Relaxed structures: ZnIn2Te4

One point defect at a time was put into ZnIn2Te4: In vacancy (site 1 of 2); In vacancy (site 2 of 2). The perfect cell has 35 atoms. Its lattice was held, and the atoms relaxed.

A neutral In vacancy (site 1 of 2) in ZnIn2Te4 (I-4), 35-atom cell, spin-polarized, relaxed in PBEsol:
{"group": "I-4", "cell": {"a": 13.644, "c": 12.306}, "sites": [["In", "2d", 0, 0.5, 0.75], ["In", "8g", 0.0922, 0.1967, 0.26], ["In", "8g", 0.099, 0.7013, 0.9999], ["Te", "8g", 0.0296, 0.8523, 0.8637], ["Te", "8g", 0.0479, 0.3291, 0.631], ["Te", "8g", 0.0534, 0.3673, 0.1347], ["Te", "8g", 0.0582, 0.8682, 0.3991], ["Te", "8g", 0.2292, 0.2478, 0.8616], ["Zn", "2a", 0, 0, 0], ["Zn", "8g", 0.1053, 0.705, 0.498]]}

A neutral In vacancy (site 2 of 2) in ZnIn2Te4 (I-4), 35-atom cell, spin-polarized, relaxed in PBEsol:
{"group": "C2", "cell": {"a": 19.296, "b": 12.306, "c": 13.644, "beta": 135.0}, "sites": [["In", "2a", 0, 0.9001, 0], ["In", "4c", 0.0922, 0.3947, 0.794], ["In", "4c", 0.1, 0.1451, 0.2875], ["In", "4c", 0.1955, 0.6536, 0.0977], ["In", "4c", 0.1964, 0.9022, 0.5941], ["Te", "4c", 0.0257, 0.5367, 0.875], ["Te", "4c", 0.0344, 0.7699, 0.4071], ["Te", "4c", 0.0519, 0.2505, 0.4141], ["Te", "4c", 0.0749, 0.0327, 0.9262], ["Te", "4c", 0.0999, 0.524, 0.6269], ["Te", "4c", 0.135, 0.0402, 0.6854], ["Te", "4c", 0.152, 0.7708, 0.226], ["Te", "4c", 0.1521, 0.2709, 0.1771], ["Te", "4c", 0.2297, 0.533, 0.4848], ["Te", "4c", 0.2458, 0.7744, 0.9805], ["Zn", "2a", 0, 0.4026, 0], ["Zn", "4c", 0.0947, 0.9052, 0.7916], ["Zn", "4c", 0.1911, 0.3923, 0.587]]}
